Relaxed structures: FeCoNi2

Biaxial strain was applied to FeCoNi2 in the (001) plane. Positive strain is tensile. The atoms and the rest of the lattice relaxed, so that the only stress is the imposed one.

FeCoNi2 (I4/mmm), spin-polarized, relaxed in PBEsol (Quantum ESPRESSO):
{"group": "I4/mmm", "cell": {"a": 3.452, "c": 7.106}, "sites": [["Co", "2b", 0, 0, 0.5], ["Fe", "2a", 0, 0, 0], ["Ni", "4d", 0, 0.5, 0.25]]}

FeCoNi2 (I4/mmm), spin-polarized, relaxed in optPBE-vdW (VASP):
{"group": "I4/mmm", "cell": {"a": 3.511, "c": 7.241}, "sites": [["Co", "2b", 0, 0, 0.5], ["Fe", "2a", 0, 0, 0], ["Ni", "4d", 0, 0.5, 0.25]]}

FeCoNi2 (I4/mmm), -2.4% biaxial strain in the (001) plane, spin-polarized, relaxed in r2SCAN (VASP):
{"group": "I4/mmm", "cell": {"a": 3.398, "c": 7.327}, "sites": [["Co", "2b", 0, 0, 0.5], ["Fe", "2a", 0, 0, 0], ["Ni", "4d", 0, 0.5, 0.25]]}

FeCoNi2 (I4/mmm), -2.4% biaxial strain in the (001) plane, spin-polarized, relaxed in PBEsol (Quantum ESPRESSO):
{"group": "I4/mmm", "cell": {"a": 3.369, "c": 7.265}, "sites": [["Co", "2b", 0, 0, 0.5], ["Fe", "2a", 0, 0, 0], ["Ni", "4d", 0, 0.5, 0.25]]}

FeCoNi2 (I4/mmm), -2.4% biaxial strain in the (001) plane, spin-polarized, relaxed in optPBE-vdW (VASP):
{"group": "I4/mmm", "cell": {"a": 3.427, "c": 7.403}, "sites": [["Co", "2b", 0, 0, 0.5], ["Fe", "2a", 0, 0, 0], ["Ni", "4d", 0, 0.5, 0.25]]}

FeCoNi2 (I4/mmm), -1.2% biaxial strain in the (001) plane, spin-polarized, relaxed in r2SCAN (VASP):
{"group": "I4/mmm", "cell": {"a": 3.439, "c": 7.247}, "sites": [["Co", "2b", 0, 0, 0.5], ["Fe", "2a", 0, 0, 0], ["Ni", "4d", 0, 0.5, 0.25]]}

FeCoNi2 (I4/mmm), -1.2% biaxial strain in the (001) plane, spin-polarized, relaxed in PBEsol (Quantum ESPRESSO):
{"group": "I4/mmm", "cell": {"a": 3.411, "c": 7.185}, "sites": [["Co", "2b", 0, 0, 0.5], ["Fe", "2a", 0, 0, 0], ["Ni", "4d", 0, 0.5, 0.25]]}

FeCoNi2 (I4/mmm), -1.2% biaxial strain in the (001) plane, spin-polarized, relaxed in optPBE-vdW (VASP):
{"group": "I4/mmm", "cell": {"a": 3.469, "c": 7.322}, "sites": [["Co", "2b", 0, 0, 0.5], ["Fe", "2a", 0, 0, 0], ["Ni", "4d", 0, 0.5, 0.25]]}

FeCoNi2 (I4/mmm), +1.2% biaxial strain in the (001) plane, spin-polarized, relaxed in r2SCAN (VASP):
{"group": "I4/mmm", "cell": {"a": 3.523, "c": 7.084}, "sites": [["Co", "2b", 0, 0, 0.5], ["Fe", "2a", 0, 0, 0], ["Ni", "4d", 0, 0.5, 0.25]]}

FeCoNi2 (I4/mmm), +1.2% biaxial strain in the (001) plane, spin-polarized, relaxed in PBEsol (Quantum ESPRESSO):
{"group": "I4/mmm", "cell": {"a": 3.494, "c": 7.023}, "sites": [["Co", "2b", 0, 0, 0.5], ["Fe", "2a", 0, 0, 0], ["Ni", "4d", 0, 0.5, 0.25]]}

FeCoNi2 (I4/mmm), +1.2% biaxial strain in the (001) plane, spin-polarized, relaxed in optPBE-vdW (VASP):
{"group": "I4/mmm", "cell": {"a": 3.554, "c": 7.159}, "sites": [["Co", "2b", 0, 0, 0.5], ["Fe", "2a", 0, 0, 0], ["Ni", "4d", 0, 0.5, 0.25]]}

FeCoNi2 (I4/mmm), +2.4% biaxial strain in the (001) plane, spin-polarized, relaxed in r2SCAN (VASP):
{"group": "I4/mmm", "cell": {"a": 3.565, "c": 6.996}, "sites": [["Co", "2b", 0, 0, 0.5], ["Fe", "2a", 0, 0, 0], ["Ni", "4d", 0, 0.5, 0.25]]}

FeCoNi2 (I4/mmm), +2.4% biaxial strain in the (001) plane, spin-polarized, relaxed in PBEsol (Quantum ESPRESSO):
{"group": "I4/mmm", "cell": {"a": 3.535, "c": 6.936}, "sites": [["Co", "2b", 0, 0, 0.5], ["Fe", "2a", 0, 0, 0], ["Ni", "4d", 0, 0.5, 0.25]]}

FeCoNi2 (I4/mmm), +2.4% biaxial strain in the (001) plane, spin-polarized, relaxed in optPBE-vdW (VASP):
{"group": "I4/mmm", "cell": {"a": 3.596, "c": 7.074}, "sites": [["Co", "2b", 0, 0, 0.5], ["Fe", "2a", 0, 0, 0], ["Ni", "4d", 0, 0.5, 0.25]]}

FeCoNi2 (I4/mmm), +2.4% biaxial strain in the (001) plane, other dimensions held, spin-polarized, relaxed in r2SCAN (VASP):
{"group": "I4/mmm", "cell": {"a": 3.565, "c": 7.167}, "sites": [["Co", "2b", 0, 0, 0.5], ["Fe", "2a", 0, 0, 0], ["Ni", "4d", 0, 0.5, 0.25]]}

FeCoNi2 (I4/mmm), +2.4% biaxial strain in the (001) plane, other dimensions held, spin-polarized, relaxed in PBEsol (Quantum ESPRESSO):
{"group": "I4/mmm", "cell": {"a": 3.535, "c": 7.106}, "sites": [["Co", "2b", 0, 0, 0.5], ["Fe", "2a", 0, 0, 0], ["Ni", "4d", 0, 0.5, 0.25]]}

FeCoNi2 (I4/mmm), +2.4% biaxial strain in the (001) plane, other dimensions held, spin-polarized, relaxed in optPBE-vdW (VASP):
{"group": "I4/mmm", "cell": {"a": 3.596, "c": 7.242}, "sites": [["Co", "2b", 0, 0, 0.5], ["Fe", "2a", 0, 0, 0], ["Ni", "4d", 0, 0.5, 0.25]]}
